Relaxed structures: SrMg2Y

In SrMg2Y, every Y atom was replaced by La or Lu. Each began in the structure of SrMg2Y, and the atoms and the lattice relaxed within its symmetry.

SrMg2Y (P4/mmm), relaxed in LDA (GPAW):
{"group": "P4/mmm", "cell": {"a": 3.862, "c": 7.807}, "sites": [["Mg", "2h", 0.5, 0.5, 0.2815], ["Sr", "1a", 0, 0, 0], ["Y", "1b", 0, 0, 0.5]]}

SrMg2Y (P4/mmm), relaxed in vdW-DF3-opt2 (Quantum ESPRESSO):
{"group": "P4/mmm", "cell": {"a": 3.95, "c": 7.865}, "sites": [["Mg", "2h", 0.5, 0.5, 0.2817], ["Sr", "1a", 0, 0, 0], ["Y", "1b", 0, 0, 0.5]]}

SrMg2La (P4/mmm), relaxed in LDA (GPAW):
{"group": "P4/mmm", "cell": {"a": 3.979, "c": 7.844}, "sites": [["La", "1b", 0, 0, 0.5], ["Mg", "2h", 0.5, 0.5, 0.2696], ["Sr", "1a", 0, 0, 0]]}

SrMg2La (P4/mmm), relaxed in vdW-DF3-opt2 (Quantum ESPRESSO):
{"group": "P4/mmm", "cell": {"a": 4.056, "c": 7.952}, "sites": [["La", "1b", 0, 0, 0.5], ["Mg", "2h", 0.5, 0.5, 0.2693], ["Sr", "1a", 0, 0, 0]]}

SrMg2La (P4/mmm), relaxed in r2SCAN (our DFT code):
{"group": "P4/mmm", "cell": {"a": 4.114, "c": 8.063}, "sites": [["La", "1b", 0, 0, 0.5], ["Mg", "2h", 0.5, 0.5, 0.2731], ["Sr", "1a", 0, 0, 0]]}

SrMg2Lu (P4/mmm), relaxed in LDA (GPAW):
{"group": "P4/mmm", "cell": {"a": 3.789, "c": 7.831}, "sites": [["Lu", "1b", 0, 0, 0.5], ["Mg", "2h", 0.5, 0.5, 0.2854], ["Sr", "1a", 0, 0, 0]]}

SrMg2Lu (P4/mmm), relaxed in r2SCAN (our DFT code):
{"group": "P4/mmm", "cell": {"a": 3.913, "c": 8.032}, "sites": [["Lu", "1b", 0, 0, 0.5], ["Mg", "2h", 0.5, 0.5, 0.2884], ["Sr", "1a", 0, 0, 0]]}
